Crystal record: Al5Te6 (C2/m)

Al5Te6 was derived from In5Te6 (C2/m) by replacing In by Al.

PBEsol: plane-wave DFT (our DFT code), gave the structure
HSE06: hybrid DFT (our DFT code), relaxed for itself
MACE-MPA-0: machine-learned potential, relaxed for itself
r2SCAN: meta-GGA DFT (our DFT code), relaxed for itself

Computing times, on virtual CPUs of a shared AMD EPYC server
Method | k-points | One run
PBEsol (our DFT code) | 5×5×5 | 63 s on 1 CPU
r2SCAN (our DFT code) | 5×5×5 | 56 s on 1 CPU
r2SCAN-L (VASP) | 5×5×5 | not given
HSE06 (our DFT code) | 5×5×5 | 60 s on 6 CPUs
HSE12s (our DFT code) | 5×5×5 | 83 s on 6 CPUs
MACE-MPA-0 | n/a | under 1 s on 1 CPU
One run is the wall time to compute the 11-atom cell from scratch, at fixed geometry with those k-points, plus any analysis of its bands, orbitals and charges, which differs between methods.

HSE06 tends to make a metal's bands too wide and its moments too large, so a GGA is often nearer to measurement. The density of states is a broadened average over interpolated bands, and can be 20% or more from the value at the Fermi level itself.

Property | PBEsol | HSE06 | MACE-MPA-0 | r2SCAN
Formation energy (eV/atom) | −0.311 | −0.375 | −0.333 | −0.341
Volume per atom (Å³) | 25.24 | 25.66 | 26.16 | 26.06
Bulk modulus (GPa) | 52 | n/a | 38 | 51
Density of states within 0.4 eV of E_F (states/eV per atom) | 0.28 | 0.24 | n/a | 0.27
Shear modulus (GPa) | 31 | n/a | 28 | 32
Debye temperature from elasticity (K) | 269 | n/a | 255 | 275
Highest phonon at Γ (cm⁻¹) | 298 | 302 | 272 | 297

It has no band gap in PBEsol, and the states at the Fermi level are mainly Al s and Te p. It has none in HSE06 or HSE12s either.

At 0 K, PBEsol finds no imaginary vibration at the zone centre.

data_Al5Te6
_symmetry_space_group_name_H-M 'C2/m'
_symmetry_Int_Tables_number 12
_cell_length_a 6.988
_cell_length_b 12.076
_cell_length_c 6.991
_cell_angle_alpha 90
_cell_angle_beta 109.73
_cell_angle_gamma 90
loop_
_atom_site_label
_atom_site_fract_x
_atom_site_fract_y
_atom_site_fract_z
Al1 0 0 0
Al2 0 0.3234 0
Al3 0 0.1636 0.5
Te1 0.7499 0 0.2404
Te2 0.2499 0.1662 0.2517